Relaxed structures: CdHgZn2S4

Hydrostatic pressure was applied to CdHgZn2S4. The atoms and the lattice relaxed at each pressure.

CdHgZn2S4 (P3m1), relaxed in PBE (VASP):
{"group": "P3m1", "cell": {"a": 4.015, "c": 13.328}, "sites": [["Cd", "1a", 0, 0, 0.492], ["Hg", "1b", "1/3", "2/3", 0.7642], ["S", "1a", 0, 0, 0.187], ["S", "1a", 0, 0, 0.683], ["S", "1b", "1/3", "2/3", 0.4169], ["S", "1b", "1/3", "2/3", 0.9562], ["Zn", "1a", 0, 0, 0.01], ["Zn", "1b", "1/3", "2/3", 0.2407]]}

CdHgZn2S4 (P3m1), at 2 GPa, relaxed in PBE (VASP):
{"group": "P3m1", "cell": {"a": 3.966, "c": 13.228}, "sites": [["Cd", "1a", 0, 0, 0.4924], ["Hg", "1b", "1/3", "2/3", 0.7653], ["S", "1a", 0, 0, 0.1867], ["S", "1a", 0, 0, 0.6827], ["S", "1b", "1/3", "2/3", 0.4161], ["S", "1b", "1/3", "2/3", 0.9565], ["Zn", "1a", 0, 0, 0.01], ["Zn", "1b", "1/3", "2/3", 0.2402]]}

CdHgZn2S4 (P3m1), at 4 GPa, relaxed in PBE (VASP):
{"group": "P3m1", "cell": {"a": 3.922, "c": 13.147}, "sites": [["Cd", "1a", 0, 0, 0.4929], ["Hg", "1b", "1/3", "2/3", 0.7664], ["S", "1a", 0, 0, 0.1865], ["S", "1a", 0, 0, 0.6823], ["S", "1b", "1/3", "2/3", 0.4153], ["S", "1b", "1/3", "2/3", 0.9567], ["Zn", "1a", 0, 0, 0.01], ["Zn", "1b", "1/3", "2/3", 0.2399]]}

CdHgZn2S4 (P3m1), at 6 GPa, relaxed in PBE (VASP):
{"group": "P3m1", "cell": {"a": 3.882, "c": 13.08}, "sites": [["Cd", "1a", 0, 0, 0.4933], ["Hg", "1b", "1/3", "2/3", 0.7674], ["S", "1a", 0, 0, 0.1862], ["S", "1a", 0, 0, 0.6819], ["S", "1b", "1/3", "2/3", 0.4146], ["S", "1b", "1/3", "2/3", 0.9569], ["Zn", "1a", 0, 0, 0.0102], ["Zn", "1b", "1/3", "2/3", 0.2396]]}

CdHgZn2S4 (P3m1), at 8 GPa, relaxed in PBE (VASP):
{"group": "P3m1", "cell": {"a": 3.846, "c": 13.025}, "sites": [["Cd", "1a", 0, 0, 0.4937], ["Hg", "1b", "1/3", "2/3", 0.7684], ["S", "1a", 0, 0, 0.1859], ["S", "1a", 0, 0, 0.6815], ["S", "1b", "1/3", "2/3", 0.4138], ["S", "1b", "1/3", "2/3", 0.957], ["Zn", "1a", 0, 0, 0.0103], ["Zn", "1b", "1/3", "2/3", 0.2394]]}
